Relaxed structures: Cd2ZnSSe2

Biaxial strain was applied to Cd2ZnSSe2 in the (100) plane. Positive strain is tensile. Indices refer to the conventional cell of the ordered crystal (Cm). The atoms and the rest of the lattice relaxed, so that the only stress is the imposed one.

Cd2ZnSSe2 (Cm), -2% biaxial strain in the (100) plane, relaxed in r2SCAN (VASP):
{"group": "Cm", "cell": {"a": 15.622, "b": 4.065, "c": 9.813, "beta": 104.58}, "sites": [["Cd", "2a", 0.0546, 0, 0.6277], ["Cd", "2a", 0.1174, 0, 0.2089], ["Cd", "2a", 0.2794, 0.5, 0.5685], ["Cd", "2a", 0.381, 0, 0.26], ["S", "2a", 0.0734, 0.5, 0.7893], ["S", "2a", 0.2351, 0, 0.0715], ["Se", "2a", 0.0115, 0.5, 0.1375], ["Se", "2a", 0.1753, 0, 0.4841], ["Se", "2a", 0.3529, 0.5, 0.8388], ["Se", "2a", 0.4035, 0.5, 0.4334], ["Zn", "2a", 0.2192, 0.5, 0.942], ["Zn", "2a", 0.4485, 0, 0.8867]]}

Cd2ZnSSe2 (Cm), -2% biaxial strain in the (100) plane, relaxed in PBEsol (Quantum ESPRESSO):
{"group": "Cm", "cell": {"a": 15.521, "b": 4.034, "c": 9.733, "beta": 104.62}, "sites": [["Cd", "2a", 0.0547, 0, 0.6277], ["Cd", "2a", 0.1175, 0, 0.2087], ["Cd", "2a", 0.2793, 0.5, 0.5683], ["Cd", "2a", 0.3809, 0, 0.2602], ["S", "2a", 0.0734, 0.5, 0.7889], ["S", "2a", 0.2352, 0, 0.072], ["Se", "2a", 0.0114, 0.5, 0.1378], ["Se", "2a", 0.1752, 0, 0.4841], ["Se", "2a", 0.3528, 0.5, 0.8389], ["Se", "2a", 0.4036, 0.5, 0.4338], ["Zn", "2a", 0.2193, 0.5, 0.9419], ["Zn", "2a", 0.4483, 0, 0.8859]]}

Cd2ZnSSe2 (Cm), -1% biaxial strain in the (100) plane, relaxed in r2SCAN (VASP):
{"group": "Cm", "cell": {"a": 15.476, "b": 4.106, "c": 9.913, "beta": 105.0}, "sites": [["Cd", "2a", 0.0546, 0, 0.629], ["Cd", "2a", 0.1179, 0, 0.2099], ["Cd", "2a", 0.2792, 0.5, 0.5686], ["Cd", "2a", 0.382, 0, 0.2613], ["S", "2a", 0.0727, 0.5, 0.7878], ["S", "2a", 0.2349, 0, 0.0705], ["Se", "2a", 0.0121, 0.5, 0.1369], ["Se", "2a", 0.1751, 0, 0.4843], ["Se", "2a", 0.3527, 0.5, 0.8381], ["Se", "2a", 0.4027, 0.5, 0.4316], ["Zn", "2a", 0.2193, 0.5, 0.943], ["Zn", "2a", 0.4483, 0, 0.8872]]}

Cd2ZnSSe2 (Cm), -1% biaxial strain in the (100) plane, relaxed in PBEsol (Quantum ESPRESSO):
{"group": "Cm", "cell": {"a": 15.373, "b": 4.075, "c": 9.832, "beta": 105.04}, "sites": [["Cd", "2a", 0.0547, 0, 0.6289], ["Cd", "2a", 0.1181, 0, 0.2098], ["Cd", "2a", 0.2791, 0.5, 0.5684], ["Cd", "2a", 0.3818, 0, 0.2616], ["S", "2a", 0.0727, 0.5, 0.7874], ["S", "2a", 0.235, 0, 0.0709], ["Se", "2a", 0.0121, 0.5, 0.1374], ["Se", "2a", 0.1751, 0, 0.4843], ["Se", "2a", 0.3527, 0.5, 0.8383], ["Se", "2a", 0.4028, 0.5, 0.4319], ["Zn", "2a", 0.2196, 0.5, 0.9428], ["Zn", "2a", 0.4482, 0, 0.8866]]}

Cd2ZnSSe2 (Cm), +1% biaxial strain in the (100) plane, relaxed in r2SCAN (VASP):
{"group": "Cm", "cell": {"a": 15.192, "b": 4.189, "c": 10.114, "beta": 105.96}, "sites": [["Cd", "2a", 0.0546, 0, 0.6315], ["Cd", "2a", 0.1194, 0, 0.2116], ["Cd", "2a", 0.2788, 0.5, 0.5687], ["Cd", "2a", 0.3839, 0, 0.2638], ["S", "2a", 0.0709, 0.5, 0.785], ["S", "2a", 0.2345, 0, 0.0683], ["Se", "2a", 0.0137, 0.5, 0.1367], ["Se", "2a", 0.1749, 0, 0.485], ["Se", "2a", 0.3525, 0.5, 0.8372], ["Se", "2a", 0.401, 0.5, 0.4278], ["Zn", "2a", 0.2198, 0.5, 0.9441], ["Zn", "2a", 0.4477, 0, 0.8886]]}

Cd2ZnSSe2 (Cm), +1% biaxial strain in the (100) plane, relaxed in PBEsol (Quantum ESPRESSO):
{"group": "Cm", "cell": {"a": 15.086, "b": 4.158, "c": 10.031, "beta": 105.95}, "sites": [["Cd", "2a", 0.0545, 0, 0.631], ["Cd", "2a", 0.1193, 0, 0.2117], ["Cd", "2a", 0.2787, 0.5, 0.569], ["Cd", "2a", 0.3833, 0, 0.2639], ["S", "2a", 0.0712, 0.5, 0.7842], ["S", "2a", 0.2343, 0, 0.0685], ["Se", "2a", 0.0135, 0.5, 0.1374], ["Se", "2a", 0.175, 0, 0.4849], ["Se", "2a", 0.3528, 0.5, 0.8375], ["Se", "2a", 0.4009, 0.5, 0.4279], ["Zn", "2a", 0.22, 0.5, 0.9441], ["Zn", "2a", 0.4482, 0, 0.8883]]}

Cd2ZnSSe2 (Cm), +2% biaxial strain in the (100) plane, relaxed in r2SCAN (VASP):
{"group": "Cm", "cell": {"a": 15.053, "b": 4.23, "c": 10.214, "beta": 106.48}, "sites": [["Cd", "2a", 0.054, 0, 0.6317], ["Cd", "2a", 0.1205, 0, 0.2128], ["Cd", "2a", 0.2788, 0.5, 0.5695], ["Cd", "2a", 0.3844, 0, 0.2642], ["S", "2a", 0.0698, 0.5, 0.783], ["S", "2a", 0.2339, 0, 0.0665], ["Se", "2a", 0.0149, 0.5, 0.1376], ["Se", "2a", 0.175, 0, 0.4857], ["Se", "2a", 0.3529, 0.5, 0.8375], ["Se", "2a", 0.3994, 0.5, 0.4252], ["Zn", "2a", 0.2198, 0.5, 0.9438], ["Zn", "2a", 0.4483, 0, 0.8907]]}

Cd2ZnSSe2 (Cm), +2% biaxial strain in the (100) plane, relaxed in PBEsol (Quantum ESPRESSO):
{"group": "Cm", "cell": {"a": 14.938, "b": 4.199, "c": 10.13, "beta": 106.48}, "sites": [["Cd", "2a", 0.0542, 0, 0.6315], ["Cd", "2a", 0.1201, 0, 0.2126], ["Cd", "2a", 0.2787, 0.5, 0.5699], ["Cd", "2a", 0.384, 0, 0.2648], ["S", "2a", 0.0702, 0.5, 0.7823], ["S", "2a", 0.2338, 0, 0.067], ["Se", "2a", 0.0144, 0.5, 0.1377], ["Se", "2a", 0.1751, 0, 0.4854], ["Se", "2a", 0.3531, 0.5, 0.8377], ["Se", "2a", 0.3995, 0.5, 0.4257], ["Zn", "2a", 0.22, 0.5, 0.9443], ["Zn", "2a", 0.4485, 0, 0.8893]]}

Cd2ZnSSe2 (Cm), +2% biaxial strain in the (100) plane, other dimensions held, relaxed in r2SCAN (VASP):
{"group": "Cm", "cell": {"a": 15.354, "b": 4.23, "c": 10.214, "beta": 105.76}, "sites": [["Cd", "2a", 0.055, 0, 0.631], ["Cd", "2a", 0.118, 0, 0.2112], ["Cd", "2a", 0.2787, 0.5, 0.5681], ["Cd", "2a", 0.3833, 0, 0.2641], ["S", "2a", 0.0715, 0.5, 0.7851], ["S", "2a", 0.2343, 0, 0.0695], ["Se", "2a", 0.013, 0.5, 0.1365], ["Se", "2a", 0.1754, 0, 0.4847], ["Se", "2a", 0.3526, 0.5, 0.8363], ["Se", "2a", 0.4015, 0.5, 0.4282], ["Zn", "2a", 0.22, 0.5, 0.9444], ["Zn", "2a", 0.4484, 0, 0.8892]]}

Cd2ZnSSe2 (Cm), +2% biaxial strain in the (100) plane, other dimensions held, relaxed in PBEsol (Quantum ESPRESSO):
{"group": "Cm", "cell": {"a": 15.251, "b": 4.199, "c": 10.13, "beta": 105.77}, "sites": [["Cd", "2a", 0.0551, 0, 0.6307], ["Cd", "2a", 0.118, 0, 0.2112], ["Cd", "2a", 0.2788, 0.5, 0.5683], ["Cd", "2a", 0.383, 0, 0.2644], ["S", "2a", 0.0715, 0.5, 0.7843], ["S", "2a", 0.2343, 0, 0.0699], ["Se", "2a", 0.013, 0.5, 0.137], ["Se", "2a", 0.1756, 0, 0.4847], ["Se", "2a", 0.3526, 0.5, 0.8365], ["Se", "2a", 0.4017, 0.5, 0.4284], ["Zn", "2a", 0.2197, 0.5, 0.9442], ["Zn", "2a", 0.4484, 0, 0.8885]]}
